Relaxed structures: Cd2Zn2S3Se

In Cd2Zn2S3Se, every Cd atom was replaced by Mg or Hg. Each began in the structure of Cd2Zn2S3Se, and the atoms and the lattice relaxed within its symmetry.

Cd2Zn2S3Se (P3m1), relaxed in PBEsol (VASP):
{"group": "P3m1", "cell": {"a": 3.993, "c": 13.179}, "sites": [["Cd", "1a", 0, 0, 0.7545], ["Cd", "1b", "1/3", "2/3", 0.4911], ["S", "1b", "1/3", "2/3", 0.1918], ["S", "1b", "1/3", "2/3", 0.6813], ["S", "1c", "2/3", "1/3", 0.4188], ["Se", "1a", 0, 0, 0.9535], ["Zn", "1b", "1/3", "2/3", 0.016], ["Zn", "1c", "2/3", "1/3", 0.243]]}

Mg2Zn2S3Se (P3m1), relaxed in PBEsol (VASP):
{"group": "P3m1", "cell": {"a": 3.939, "c": 12.903}, "sites": [["Mg", "1a", 0, 0, 0.7471], ["Mg", "1b", "1/3", "2/3", 0.4916], ["S", "1b", "1/3", "2/3", 0.1935], ["S", "1b", "1/3", "2/3", 0.6813], ["S", "1c", "2/3", "1/3", 0.4279], ["Se", "1a", 0, 0, 0.9469], ["Zn", "1b", "1/3", "2/3", 0.0138], ["Zn", "1c", "2/3", "1/3", 0.2478]]}

Hg2Zn2S3Se (P3m1), relaxed in PBEsol (VASP) (doubtful):
{"group": "P3m1", "cell": {"a": 4.008, "c": 13.263}, "sites": [["Hg", "1a", 0, 0, 0.7573], ["Hg", "1b", "1/3", "2/3", 0.4918], ["S", "1b", "1/3", "2/3", 0.191], ["S", "1b", "1/3", "2/3", 0.6806], ["S", "1c", "2/3", "1/3", 0.4162], ["Se", "1a", 0, 0, 0.955], ["Zn", "1b", "1/3", "2/3", 0.0165], ["Zn", "1c", "2/3", "1/3", 0.2417]]}

Mg2Zn2S3Se (P3m1), held on the lattice of Cd2Zn2S3Se, relaxed in PBEsol (VASP):
{"group": "P3m1", "cell": {"a": 3.993, "c": 13.179}, "sites": [["Mg", "1a", 0, 0, 0.7473], ["Mg", "1b", "1/3", "2/3", 0.4914], ["S", "1b", "1/3", "2/3", 0.1931], ["S", "1b", "1/3", "2/3", 0.681], ["S", "1c", "2/3", "1/3", 0.4272], ["Se", "1a", 0, 0, 0.9474], ["Zn", "1b", "1/3", "2/3", 0.0144], ["Zn", "1c", "2/3", "1/3", 0.2483]]}
